Computed properties of Mg2Pb3Se4Te (Imm2)

This crystal was built from Mg2Zn3Se4Te (Imm2; itself made from Zn5Se4Te by substitution) by replacing Zn by Pb.

How was it computed?
The geometry is from HSE06 (VASP, 450 eV cutoff) under symmetry constraints. Values from r2SCAN (VASP) and the machine-learned potential MACE-MPA-0 follow a separate relaxation.

Computing times, on virtual CPUs of a shared AMD EPYC server
Method | k-points | One run
HSE06 (VASP) | 3×3×3 | 6.9 min on 16 CPUs
r2SCAN (VASP) | 6×6×6 | 4.3 min on 16 CPUs
MACE-MPA-0 | n/a | under 1 s on 1 CPU
One run is the wall time to compute the 10-atom cell from scratch, at fixed geometry with those k-points, plus any analysis of its bands, orbitals and charges, which differs between methods. Semilocal runs correct the energies, forces and stresses of HSE06 (VASP) for a coarse k-mesh, and a single run's time leaves them out.

An atom moved by 0.9 Å as the cell relaxed, so its bonds may not be those that it was built with. A machine-learned potential finds that this structure, once disturbed, distorts and gains at least 61 meV per atom. Spin-orbit coupling is left out of the properties listed below, though the crystal holds Pb and Te. The HSE06 k-mesh is coarse, which can put its gap about 0.1 eV off.

Where are the atoms?
Orthorhombic, Imm2 (No. 44), with a = 4.476 Å, b = 4.707 Å, c = 33.530 Å
Mg 2a (0, 0, 0.8168), 2a (0, 0, 0.3922)
Pb 2a (0, 0, 0.2064), 2a (0, 0, 0.5960), 2a (0, 0, 0.9854)
Se 2b (0, 1/2, 0.1527), 2b (1/2, 0, 0.0422), 2b (1/2, 0, 0.4315), 2b (0, 1/2, 0.3561)
Te 2b (1/2, 0, 0.2707)

What does the calculation predict?
Band gap (eV): HSE06 gives 1.27, r2SCAN gives 0.95
Formation energy (eV/atom): HSE06 gives −0.719, r2SCAN gives −0.761, MACE-MPA-0 gives −0.661
Volume per atom (Å³): HSE06 gives 35.32, r2SCAN gives 35.23, MACE-MPA-0 gives 36.17
Harmonic-mean electron mass (m_e): r2SCAN gives 0.587

In HSE06 the gap is indirect. AK13 in the program VASP disagrees on the band gap, giving 1.98 eV.

What is known of its stability?
At 0 K, MACE-MPA-0 finds a vibration that is very soft or unstable.